Relaxed structures: Cu2Sb

In strained Cu2Sb, one Cu atom in 16 (12-fold site) was replaced by Co, Ni or Ag. All runs used one cell of 24 atoms, in which the atoms and the lattice normal to the strained plane relaxed.

Cu2Sb (P4/nmm), under -1.5% of biaxial strain in the (001) plane, relaxed in PBE:
{"group": "P4/nmm", "origin": 2, "cell": {"a": 3.972, "c": 6.237}, "sites": [["Cu", "2a", 0.25, 0.75, 0], ["Cu", "2c", 0.25, 0.25, 0.2657], ["Sb", "2c", 0.25, 0.25, 0.6964]]}

Co substituting for Cu (12-fold site) in Cu2Sb (P4/nmm), under -1.5% of biaxial strain in the (001) plane, 1 in 16, spin-polarized, relaxed in PBE:
{"group": "I-4m2", "cell": {"a": 7.944, "c": 12.389}, "sites": [["Co", "2a", 0, 0, 0], ["Cu", "2b", 0, 0, 0.5], ["Cu", "4f", 0, 0.5, 0.0048], ["Cu", "8g", 0.2464, 0.2464, 0.5], ["Cu", "8i", 0, 0.2474, 0.3627], ["Cu", "8i", 0, 0.2549, 0.8708], ["Sb", "8i", 0, 0.2403, 0.1465], ["Sb", "8i", 0, 0.2498, 0.6541]]}

Ni substituting for Cu (12-fold site) in Cu2Sb (P4/nmm), under -1.5% of biaxial strain in the (001) plane, 1 in 16, relaxed in PBE:
{"group": "I-4m2", "cell": {"a": 7.944, "c": 12.392}, "sites": [["Cu", "2b", 0, 0, 0.5], ["Cu", "4f", 0, 0.5, 0.0027], ["Cu", "8g", 0.2468, 0.2468, 0.5], ["Cu", "8i", 0, 0.2492, 0.3639], ["Cu", "8i", 0, 0.2524, 0.8698], ["Ni", "2a", 0, 0, 0], ["Sb", "8i", 0, 0.2437, 0.1479], ["Sb", "8i", 0, 0.25, 0.6535]]}

Ag substituting for Cu (12-fold site) in Cu2Sb (P4/nmm), under -1.5% of biaxial strain in the (001) plane, 1 in 16, relaxed in PBE:
{"group": "I-4m2", "cell": {"a": 7.944, "c": 12.657}, "sites": [["Ag", "2a", 0, 0, 0], ["Cu", "2b", 0, 0, 0.5], ["Cu", "4f", 0, 0.5, 0.5009], ["Cu", "8g", 0.2482, 0.2482, 0.5], ["Cu", "8i", 0, 0.2503, 0.3686], ["Cu", "8i", 0, 0.2578, 0.8631], ["Sb", "8i", 0, 0.2479, 0.6515], ["Sb", "8i", 0, 0.2574, 0.1554]]}
